Relaxed structures from a DFT study of K on Ge's site in GeSi (F-43m)

They can include metastable forms and reference structures, such as a clean host or a free molecule. Learned potentials proposed many of the starting structures, and made any amorphous part.

A periodic cell (Ge63KSi64, charge -1), relaxed in r2SCAN:
128
Lattice="-11.0936 0 11.0936 0 11.0936 11.0936 -11.0936 11.0936 0" pbc="T T T"
Ge -2.849 2.829 0.065
Ge -2.797 5.565 2.798
Ge -5.557 8.318 2.791
Ge -8.345 11.036 2.771
Ge -0.043 2.833 2.856
Si -4.17 4.148 4.169
Si -6.945 6.922 4.169
Si -9.729 9.682 4.162
Si -12.493 12.453 4.156
Ge -13.88 13.837 5.542
Ge -8.332 13.843 5.55
Ge -5.56 5.532 5.559
Ge -8.322 8.322 5.552
Ge -2.795 8.316 5.564
Ge -11.096 11.083 5.555
Ge -11.111 16.656 5.598
Si -6.95 4.147 6.947
Si -9.711 6.939 6.923
Si -12.487 9.698 6.938
Si -6.926 9.71 6.929
Si -15.262 12.469 6.944
Si -12.495 15.23 6.936
Si -4.173 6.92 6.95
Si -9.71 12.469 6.951
Ge -11.081 2.835 8.26
Ge -8.322 5.565 8.319
Ge -11.099 8.31 8.325
Ge -5.562 8.312 8.329
Ge -13.88 11.074 8.329
Ge -8.326 11.07 8.329
Ge -16.663 13.837 8.326
Ge -11.107 13.846 8.329
Ge -5.548 13.842 8.338
Ge -13.901 16.585 8.317
Ge -8.328 16.616 8.331
Ge -2.769 11.016 8.351
Ge -11.115 19.381 8.358
Si -9.709 4.187 9.692
Si -12.496 6.933 9.71
Si -6.93 6.928 9.721
Si -15.273 9.698 9.722
Si -9.717 9.695 9.718
Si -4.171 9.674 9.729
Si -18.05 12.447 9.704
Si -12.495 12.465 9.715
Si -6.95 12.469 9.713
Si -15.284 15.231 9.724
Si -9.717 15.23 9.719
Si -12.516 17.965 9.703
Ge -8.273 2.82 11.039
K -11.111 1.172 11.112
Ge -11.107 5.548 11.107
Ge -13.881 8.31 11.107
Ge -8.329 8.307 11.103
Ge -16.659 11.08 11.113
Ge -11.105 11.081 11.107
Ge -5.555 11.081 11.1
Ge -13.883 13.845 11.102
Ge -8.327 13.847 11.11
Ge -16.635 16.638 11.118
Ge -11.107 16.613 11.107
Ge -5.58 16.652 11.097
Ge -13.866 19.379 11.096
Ge -8.35 19.386 11.114
Si -12.38 20.718 12.371
Si -12.506 4.186 12.516
Si -15.281 6.935 12.492
Si -9.715 6.931 12.499
Si -18.047 9.68 12.486
Si -12.496 9.698 12.496
Si -6.941 9.696 12.49
Si -15.263 12.469 12.498
Si -9.715 12.466 12.497
Si -4.164 12.456 12.499
Si -18.043 15.241 12.512
Si -12.494 15.228 12.494
Si -6.929 15.237 12.486
Si -15.251 18.01 12.496
Si -9.701 17.972 12.51
Si -20.032 13.258 13.245
Ge -13.791 22.147 13.789
Ge -11.111 8.308 13.883
Ge -13.887 11.073 13.886
Ge -8.331 11.073 13.883
Ge -16.66 13.837 13.883
Ge -11.103 13.847 13.885
Ge -5.55 13.84 13.883
Ge -19.431 16.634 13.888
Ge -13.881 16.616 13.884
Ge -8.312 16.593 13.891
Ge -16.64 19.402 13.873
Ge -11.097 19.387 13.858
Si -18.06 12.438 15.246
Si -12.495 18.021 15.243
Si -15.238 20.786 15.237
Si -12.497 6.935 15.285
Si -15.285 9.711 15.286
Si -9.726 9.697 15.273
Si -12.501 12.469 15.263
Si -6.952 12.473 15.265
Si -15.268 15.222 15.268
Si -9.717 15.238 15.273
Si -20.816 15.277 15.305
Si -18.037 18.021 15.266
Ge -5.559 11.088 16.649
Ge -11.098 16.662 16.614
Ge -13.873 19.405 16.641
Ge -16.644 11.127 16.664
Ge -11.114 11.082 16.659
Ge -13.876 13.846 16.665
Ge -8.336 13.84 16.666
Ge -16.653 16.625 16.654
Ge -19.434 19.4 16.66
Si -12.481 9.673 18.047
Si -18.036 15.22 18.039
Si -12.488 15.284 17.997
Si -15.268 18.023 18.037
Si -15.224 12.45 18.082
Si -9.721 12.457 18.055
Si -20.809 18.018 18.062
Si -18.07 20.784 18.06
Ge -13.875 16.634 19.417
Ge -16.665 19.406 19.429
Ge -19.517 22.141 19.509
Si -13.268 13.233 20.059
Si -15.278 15.262 20.804
Si -18.056 18.017 20.809
Si -20.932 20.723 20.934

A periodic cell (Ge63KSi64, charge -2, atomic moments summing to 0.5 μB), relaxed in r2SCAN:
128
Lattice="-11.0936 0 11.0936 0 11.0936 11.0936 -11.0936 11.0936 0" pbc="T T T"
Ge -8.238 8.262 0.03
Ge -2.776 0.119 2.775
Ge -5.548 2.776 2.777
Ge -8.315 5.548 2.777
Ge -11.058 8.264 2.855
Si -9.686 9.76 4.136
Si -4.159 4.176 4.158
Si -6.935 6.953 4.157
Si -12.441 12.539 4.152
Ge -8.316 2.775 5.547
Ge -2.78 2.775 5.547
Ge -5.548 5.559 5.546
Ge -8.331 8.34 5.535
Ge -11.101 11.101 5.539
Ge -11.091 16.591 5.509
Si -6.936 4.175 6.935
Si -9.709 6.942 6.925
Si -4.159 6.952 6.933
Si -12.487 9.714 6.928
Si -6.928 9.713 6.927
Si -15.271 12.475 6.917
Si -9.704 12.487 6.924
Si -12.486 15.252 6.928
Ge -0.03 8.255 8.233
Ge -8.332 0.118 8.332
Ge -5.549 2.775 8.316
Ge -2.78 5.546 8.315
Ge -8.323 5.564 8.323
Ge -11.096 8.326 8.315
Ge -5.535 8.34 8.33
Ge -13.874 11.102 8.314
Ge -8.317 11.099 8.316
Ge -11.095 13.865 8.317
Si -9.703 4.164 9.703
Si -12.481 6.939 9.705
Si -6.925 6.941 9.709
Si -15.258 9.713 9.7
Si -9.702 9.712 9.703
Si -4.137 9.757 9.687
Si -18.039 12.539 9.746
Si -12.482 12.483 9.705
Si -6.925 12.486 9.704
Si -15.259 15.251 9.701
Si -9.702 15.251 9.701
Si -12.485 18.017 9.701
Ge -13.795 2.752 11.041
Ge -11.094 5.55 11.094
Ge -13.871 8.325 11.091
Ge -8.316 8.325 11.096
Ge -2.859 8.257 11.061
Ge -16.65 11.101 11.085
Ge -11.094 11.091 11.094
Ge -5.54 11.1 11.1
Ge -19.489 13.842 11.147
Ge -13.871 13.864 11.092
Ge -8.318 13.865 11.095
Ge -16.679 16.591 11.094
Ge -11.093 16.632 11.093
Ge -5.511 16.597 11.088
K -11.082 20.918 11.062
Si -21.011 12.359 12.272
Si -4.154 12.538 12.44
Si -12.484 4.164 12.485
Si -15.263 6.941 12.477
Si -9.706 6.939 12.482
Si -12.484 9.71 12.485
Si -6.928 9.712 12.486
Si -18.053 9.757 12.499
Si -15.264 12.485 12.482
Si -9.704 12.481 12.482
Si -18.068 15.226 12.477
Si -12.485 15.25 12.484
Si -6.929 15.254 12.482
Si -15.299 17.975 12.469
Si -9.702 18.019 12.482
Si -13.157 20.182 13.158
Ge -19.49 11.207 13.789
Ge -22.134 13.843 13.793
Ge -13.864 5.564 13.864
Ge -16.652 8.34 13.854
Ge -11.091 8.325 13.873
Ge -13.87 11.099 13.871
Ge -8.313 11.1 13.875
Ge -16.657 13.863 13.873
Ge -11.092 13.864 13.87
Ge -19.409 16.643 13.871
Ge -13.872 16.633 13.872
Ge -16.629 19.41 13.864
Si -18.039 12.454 15.24
Si -20.804 15.227 15.213
Si -15.22 20.819 15.22
Si -12.478 6.94 15.263
Si -15.259 9.711 15.257
Si -9.7 9.711 15.259
Si -12.481 12.485 15.263
Si -6.917 12.475 15.27
Si -15.256 15.243 15.258
Si -9.702 15.253 15.257
Si -18.027 18.044 15.253
Si -12.47 17.985 15.291
Ge -16.639 11.109 16.64
Ge -11.085 11.1 16.65
Ge -19.406 13.862 16.622
Ge -16.641 16.643 16.64
Ge -19.417 19.408 16.65
Ge -13.864 19.411 16.63
Ge -16.647 22.142 16.649
Ge -13.856 8.34 16.651
Ge -13.871 13.861 16.659
Ge -11.095 16.599 16.672
Si -15.237 12.452 18.043
Si -9.746 12.539 18.037
Si -18.023 15.242 18.024
Si -20.81 17.976 17.983
Si -15.253 18.043 18.026
Si -12.498 9.755 18.051
Si -12.475 15.233 18.061
Si -18.079 20.812 18.078
Ge -16.621 13.861 19.408
Ge -19.407 16.632 19.408
Ge -13.87 16.642 19.409
Ge -16.648 19.41 19.416
Ge -13.786 11.204 19.492
Ge -11.147 13.85 19.482
Si -20.08 20.134 20.076
Si -15.216 15.229 20.805
Si -17.987 17.982 20.809
Si -12.272 12.372 21.005

A periodic cell (Ge26KSi27, charge -2, atomic moments summing to 0.5 μB), relaxed in r2SCAN:
54
Lattice="-8.3202 0 8.3202 0 8.3202 8.3202 -8.3202 8.3202 0" pbc="T T T"
K -8.169 8.197 1.206
Ge -2.797 0.178 2.748
Ge -0.056 2.831 2.792
Ge -5.454 8.29 2.857
Si -4.169 4.177 4.104
Si -6.925 6.911 4.174
Si -9.715 9.77 4.186
Ge -2.8 2.813 5.544
Ge -8.33 8.319 5.537
Ge -5.531 5.525 5.557
Si -12.51 9.638 6.808
Si -6.94 4.089 6.877
Si -9.719 6.897 6.899
Si -4.104 6.94 6.909
Si -6.918 9.721 6.912
Si -9.677 12.536 6.883
Ge -5.585 2.636 8.209
Ge -8.306 5.502 8.272
Ge -11.106 8.315 8.262
Ge -5.531 8.299 8.286
Ge -8.334 11.103 8.278
Ge -11.092 13.819 8.283
Si -9.741 4.145 9.647
Si -4.168 9.784 9.609
Si -12.526 12.356 9.587
Si -6.959 12.541 9.638
Si -12.512 6.94 9.656
Si -6.924 6.905 9.665
Si -9.7 9.689 9.663
Si -10.468 14.625 10.421
Si -14.506 10.467 10.453
Ge -5.536 5.458 10.993
Ge -11.103 5.563 11.03
Ge -8.311 8.291 11.048
Ge -5.574 11.132 11.014
Ge -11.096 11.052 11.053
Ge -8.336 13.778 11.165
Si -12.346 15.13 12.269
Si -6.895 9.688 12.417
Si -15.245 12.481 12.443
Si -9.712 6.928 12.452
Si -12.404 9.682 12.528
Si -9.682 12.356 12.52
Ge -13.827 16.52 13.713
Ge -8.278 5.579 13.841
Ge -13.846 11.099 13.844
Ge -11.092 13.804 13.833
Ge -10.985 8.354 13.914
Ge -8.328 10.946 13.869
Si -15.376 15.454 15.171
Si -12.501 12.51 15.27
Si -9.463 9.487 15.385
Ge -11.029 11.037 16.502
Ge -13.967 13.971 16.533

A periodic cell (Ge26KSi27, charge -2, atomic moments summing to 0.5 μB), relaxed in r2SCAN:
54
Lattice="-8.3202 0 8.3202 0 8.3202 8.3202 -8.3202 8.3202 0" pbc="T T T"
Ge -2.847 2.82 0.045
Ge -5.585 8.28 2.732
Ge -0.054 2.81 2.841
Si -4.164 4.162 4.145
Si -6.964 6.91 4.099
Si -9.737 9.665 4.136
Ge -2.781 2.74 5.513
Ge -8.255 2.789 5.479
Ge -5.538 5.581 5.516
Ge -8.328 8.286 5.524
Ge -5.526 10.998 5.537
Ge -2.712 8.253 5.612
Ge -8.279 13.839 5.601
Si -6.905 4.178 6.894
Si -9.72 6.898 6.907
Si -12.476 9.662 6.874
Si -6.939 9.666 6.931
Si -9.713 12.454 6.921
Si -4.121 6.889 6.958
Ge -5.489 2.773 8.23
Ge -8.315 5.526 8.31
Ge -11.101 8.286 8.3
Ge -5.538 8.278 8.319
Ge -8.319 11.056 8.308
Ge -5.61 13.869 8.266
K -8.354 1.172 8.359
Ge -11.062 13.803 8.359
Si -9.613 15.244 9.577
Si -9.732 4.187 9.727
Si -12.527 6.919 9.673
Si -6.914 6.894 9.719
Si -9.693 9.664 9.688
Si -4.158 9.678 9.718
Si -12.476 12.393 9.719
Si -6.934 12.471 9.689
Si -14.484 10.514 10.458
Ge -8.362 13.835 11.036
Ge -11.052 16.563 11.027
Ge -11.113 5.587 11.099
Ge -8.311 8.281 11.097
Ge -11.095 10.982 11.105
Ge -5.541 11.069 11.082
Ge -13.856 13.795 11.091
Si -9.678 6.901 12.52
Si -12.457 9.563 12.501
Si -6.896 9.672 12.469
Si -15.239 12.442 12.514
Si -9.712 12.427 12.45
Si -12.474 15.21 12.456
Ge -11.097 13.805 13.847
Ge -13.897 16.557 13.882
Si -10.47 10.499 14.479
Si -12.52 12.462 15.242
Si -15.374 15.306 15.347

A periodic cell (Ge26KSi27, charge -1), relaxed in HSE06:
54
Lattice="-8.3202 0 8.3202 0 8.3202 8.3202 -8.3202 8.3202 0" pbc="T T T"
Ge -2.72 0.305 2.716
Ge -5.553 2.912 2.741
Ge -8.365 5.499 2.946
Si -4.149 4.282 4.148
Si -6.933 7.037 4.124
Si -9.64 9.87 4.181
Ge -5.295 0.047 5.302
Ge -5.543 5.65 5.54
Ge -8.332 8.371 5.541
Ge -8.26 2.673 5.648
Ge -2.743 2.914 5.554
Ge -11.041 5.488 5.592
Si -6.896 4.203 6.903
Si -9.699 6.967 6.931
Si -4.123 7.034 6.93
Si -12.429 9.758 6.879
Si -6.931 9.763 6.929
Si -9.678 12.597 6.978
Ge -5.654 2.656 8.265
Ge -10.989 2.8 8.262
Ge -13.833 5.611 8.29
Ge -8.299 5.57 8.303
Ge -11.084 8.361 8.305
Ge -5.542 8.368 8.326
Ge -8.324 11.136 8.326
Ge -2.956 5.481 8.364
K -8.573 15.338 8.527
Si -15.557 9.579 9.417
Si -4.185 9.866 9.636
Si -9.716 4.241 9.718
Si -12.518 7.044 9.713
Si -6.923 6.965 9.7
Si -9.709 9.748 9.716
Si -12.608 12.321 9.669
Si -6.98 12.599 9.682
Si -10.506 14.713 10.503
Ge -8.26 2.799 10.989
Ge -5.582 5.486 11.041
Ge -13.986 8.498 10.98
Ge -11.086 5.67 11.088
Ge -8.295 8.359 11.089
Ge -11.117 11.084 11.129
Si -12.21 15.047 12.213
Si -6.873 9.758 12.435
Si -9.706 7.042 12.518
Si -12.481 9.654 12.491
Si -15.269 12.475 12.467
Si -9.66 12.338 12.607
Ge -8.279 5.609 13.831
Ge -13.845 11.108 13.848
Ge -10.972 8.494 13.989
Si -14.905 15.281 14.912
Si -12.474 12.478 15.276
Si -9.413 9.6 15.546

A periodic cell (Ge26KSi27, charge -2, net moment 1 μB), relaxed in HSE06:
54
Lattice="-8.3202 0 8.3202 0 8.3202 8.3202 -8.3202 8.3202 0" pbc="T T T"
Ge -2.667 0.215 2.677
Ge -5.533 2.881 2.737
Ge -8.345 5.458 2.927
Si -4.142 4.274 4.138
Si -6.938 7.023 4.11
Si -9.642 9.845 4.142
Ge -5.297 0.016 5.306
Ge -2.738 2.885 5.529
Ge -5.535 5.648 5.531
Ge -8.331 8.37 5.53
Ge -8.268 2.683 5.643
Ge -11.065 5.514 5.578
Si -6.894 4.21 6.901
Si -9.703 6.97 6.926
Si -4.111 7.02 6.934
Si -12.453 9.764 6.863
Si -6.921 9.756 6.923
Si -9.67 12.575 6.942
Ge -5.641 2.674 8.276
Ge -10.997 2.802 8.253
Ge -2.927 5.445 8.335
Ge -13.858 5.634 8.263
Ge -8.299 5.577 8.304
Ge -11.094 8.372 8.293
Ge -5.529 8.366 8.33
Ge -8.317 11.132 8.319
K -8.648 15.403 8.627
Si -15.556 9.598 9.401
Si -4.142 9.835 9.647
Si -9.716 4.239 9.716
Si -12.525 7.043 9.699
Si -6.918 6.965 9.708
Si -9.706 9.745 9.712
Si -12.603 12.344 9.682
Si -6.949 12.579 9.676
Si -10.543 14.558 10.531
Ge -8.253 2.805 10.997
Ge -13.991 8.498 10.971
Ge -5.564 5.513 11.072
Ge -11.084 5.68 11.081
Ge -8.285 8.371 11.097
Ge -11.118 11.08 11.129
Si -12.227 15.129 12.235
Si -9.699 7.042 12.52
Si -12.489 9.653 12.494
Si -6.859 9.76 12.462
Si -15.28 12.499 12.466
Si -9.674 12.35 12.61
Ge -13.846 11.127 13.846
Ge -8.262 5.633 13.851
Ge -10.969 8.495 13.99
Si -15.004 15.389 14.998
Si -12.471 12.498 15.284
Si -9.401 9.607 15.549

A periodic cell (Ge26KSi27, charge -3), relaxed in HSE06:
54
Lattice="-8.3202 0 8.3202 0 8.3202 8.3202 -8.3202 8.3202 0" pbc="T T T"
Ge -2.732 0.113 2.754
Ge -5.529 2.809 2.786
Ge -8.258 5.535 2.836
Si -6.911 7.047 4.116
Si -9.676 9.81 4.125
Si -4.162 4.254 4.157
Ge -2.796 2.811 5.529
Ge -0.054 5.509 5.475
Ge -11.126 5.617 5.522
Ge -5.551 5.647 5.549
Ge -8.336 8.377 5.532
Ge -5.592 0.128 5.596
Ge -8.395 2.806 5.608
Si -6.929 4.222 6.921
Si -9.721 6.981 6.921
Si -4.114 7.035 6.918
Si -6.913 9.75 6.922
Si -9.73 12.498 6.915
Si -12.521 9.811 6.966
Ge -11.01 2.785 8.258
Ge -2.845 5.51 8.274
Ge -8.317 5.605 8.323
Ge -11.11 8.378 8.303
Ge -5.525 8.37 8.342
Ge -8.318 11.126 8.322
K -8.333 15.362 8.302
Ge -5.637 2.782 8.386
Ge -13.797 5.53 8.363
Si -15.535 9.619 9.435
Si -9.712 4.221 9.718
Si -12.526 7.043 9.723
Si -6.909 6.971 9.73
Si -9.718 9.75 9.725
Si -4.115 9.797 9.684
Si -12.531 12.501 9.706
Si -6.91 12.513 9.72
Si -10.465 14.526 10.475
Ge -8.252 2.786 11.018
Ge -13.966 8.526 10.992
Ge -11.093 5.646 11.087
Ge -8.299 8.369 11.113
Ge -11.112 11.133 11.113
Ge -13.819 13.929 11.138
Si -15.247 12.508 12.438
Si -9.724 7.035 12.523
Si -12.473 9.699 12.485
Si -6.964 9.809 12.516
Si -9.716 12.534 12.505
Si -12.487 15.42 12.501
Ge -13.842 11.133 13.852
Ge -10.986 8.514 13.972
Si -14.497 14.53 14.476
Si -12.431 12.507 15.261
Si -9.43 9.641 15.512

A periodic cell (Ge26KSi27, charge -1), relaxed in DD-RSH-CAM:
54
Lattice="-8.3202 0 8.3202 0 8.3202 8.3202 -8.3202 8.3202 0" pbc="T T T"
Ge -2.716 0.307 2.711
Ge -5.554 2.915 2.739
Ge -8.363 5.498 2.949
Si -4.15 4.284 4.148
Si -6.931 7.042 4.118
Si -9.636 9.873 4.18
Ge -5.288 0.051 5.295
Ge -5.542 5.655 5.539
Ge -8.332 8.37 5.54
Ge -2.741 2.917 5.554
Ge -11.043 5.487 5.593
Ge -8.261 2.664 5.657
Si -6.895 4.203 6.902
Si -9.699 6.967 6.931
Si -4.117 7.038 6.927
Si -12.428 9.761 6.879
Si -6.931 9.764 6.929
Si -9.675 12.601 6.978
Ge -5.663 2.646 8.267
Ge -10.981 2.794 8.255
Ge -13.836 5.617 8.289
Ge -8.3 5.567 8.304
Ge -11.085 8.361 8.306
Ge -5.541 8.367 8.325
Ge -8.324 11.136 8.326
Ge -2.959 5.478 8.362
K -8.577 15.327 8.531
Si -15.573 9.564 9.403
Si -4.185 9.869 9.632
Si -9.717 4.239 9.719
Si -12.521 7.048 9.715
Si -6.923 6.965 9.701
Si -9.709 9.75 9.717
Si -12.612 12.316 9.668
Si -6.981 12.604 9.68
Si -10.509 14.706 10.506
Ge -8.254 2.793 10.981
Ge -5.582 5.485 11.043
Ge -13.993 8.509 10.973
Ge -11.086 5.673 11.088
Ge -8.296 8.359 11.09
Ge -11.119 11.084 11.131
Si -12.211 15.052 12.214
Si -6.873 9.76 12.435
Si -9.709 7.046 12.522
Si -12.48 9.649 12.491
Si -15.272 12.473 12.468
Si -9.659 12.334 12.611
Ge -8.277 5.614 13.833
Ge -13.843 11.106 13.845
Ge -10.964 8.505 13.997
Si -14.909 15.295 14.915
Si -12.476 12.476 15.279
Si -9.399 9.585 15.562

A periodic cell (Ge26KSi27, charge -2, net moment 1 μB), relaxed in DD-RSH-CAM:
54
Lattice="-8.3202 0 8.3202 0 8.3202 8.3202 -8.3202 8.3202 0" pbc="T T T"
Ge -2.657 0.216 2.667
Ge -5.533 2.884 2.735
Ge -8.343 5.456 2.931
Si -4.142 4.276 4.137
Si -6.936 7.028 4.104
Si -9.638 9.848 4.141
Ge -5.292 0.021 5.301
Ge -2.736 2.888 5.529
Ge -5.535 5.653 5.531
Ge -8.33 8.369 5.529
Ge -11.067 5.513 5.58
Ge -8.27 2.674 5.652
Si -6.893 4.209 6.9
Si -9.704 6.97 6.926
Si -4.106 7.025 6.931
Si -12.452 9.768 6.864
Si -6.92 9.757 6.922
Si -9.666 12.58 6.942
Ge -10.989 2.795 8.247
Ge -5.65 2.664 8.279
Ge -2.931 5.442 8.332
Ge -13.863 5.642 8.26
Ge -8.3 5.574 8.304
Ge -11.096 8.372 8.294
Ge -5.529 8.364 8.329
Ge -8.317 11.132 8.319
K -8.652 15.391 8.631
Si -15.572 9.582 9.388
Si -4.141 9.838 9.643
Si -9.718 4.236 9.717
Si -12.53 7.046 9.701
Si -6.918 6.965 9.709
Si -9.707 9.745 9.713
Si -12.608 12.339 9.681
Si -6.949 12.584 9.673
Si -10.546 14.549 10.534
Ge -8.246 2.799 10.989
Ge -13.998 8.509 10.963
Ge -5.564 5.512 11.075
Ge -11.083 5.684 11.08
Ge -8.285 8.37 11.098
Ge -11.12 11.078 11.131
Si -12.226 15.134 12.235
Si -9.701 7.046 12.524
Si -12.489 9.647 12.494
Si -6.859 9.764 12.461
Si -15.285 12.497 12.467
Si -9.674 12.345 12.615
Ge -13.844 11.126 13.844
Ge -8.258 5.64 13.855
Ge -10.961 8.506 13.997
Si -15.009 15.409 15.004
Si -12.473 12.496 15.289
Si -9.387 9.591 15.564

A periodic cell (Ge26KSi27, charge -3), relaxed in DD-RSH-CAM:
54
Lattice="-8.3202 0 8.3202 0 8.3202 8.3202 -8.3202 8.3202 0" pbc="T T T"
Ge -2.723 0.118 2.747
Ge -5.528 2.807 2.786
Ge -8.255 5.538 2.837
Si -6.907 7.055 4.113
Si -9.672 9.815 4.124
Si -4.163 4.257 4.157
Ge -2.797 2.81 5.527
Ge -0.057 5.51 5.474
Ge -11.13 5.618 5.518
Ge -8.337 8.376 5.532
Ge -5.6 0.133 5.605
Ge -8.402 2.8 5.616
Ge -5.552 5.65 5.55
Si -6.928 4.22 6.921
Si -9.722 6.978 6.92
Si -4.111 7.041 6.915
Si -6.912 9.75 6.921
Si -9.73 12.497 6.916
Si -12.522 9.816 6.971
Ge -11.001 2.779 8.251
Ge -2.846 5.511 8.271
Ge -8.317 5.602 8.324
Ge -11.11 8.378 8.302
Ge -5.526 8.369 8.344
Ge -8.317 11.123 8.322
K -8.334 15.347 8.301
Ge -5.646 2.776 8.393
Ge -13.797 5.532 8.365
Si -15.552 9.602 9.418
Si -9.712 4.218 9.718
Si -6.907 6.968 9.732
Si -12.53 7.05 9.726
Si -9.72 9.75 9.726
Si -4.114 9.801 9.68
Si -12.533 12.499 9.704
Si -6.91 12.513 9.719
Si -10.468 14.523 10.476
Ge -8.245 2.779 11.009
Ge -13.974 8.539 10.984
Ge -11.092 5.649 11.086
Ge -8.297 8.368 11.112
Ge -11.114 11.132 11.114
Ge -13.814 13.931 11.144
Si -15.247 12.507 12.436
Si -9.727 7.041 12.525
Si -12.473 9.695 12.485
Si -6.968 9.813 12.517
Si -9.715 12.533 12.507
Si -12.487 15.432 12.502
Ge -13.84 11.132 13.85
Ge -10.979 8.526 13.98
Si -14.495 14.527 14.474
Si -12.43 12.506 15.262
Si -9.414 9.625 15.528
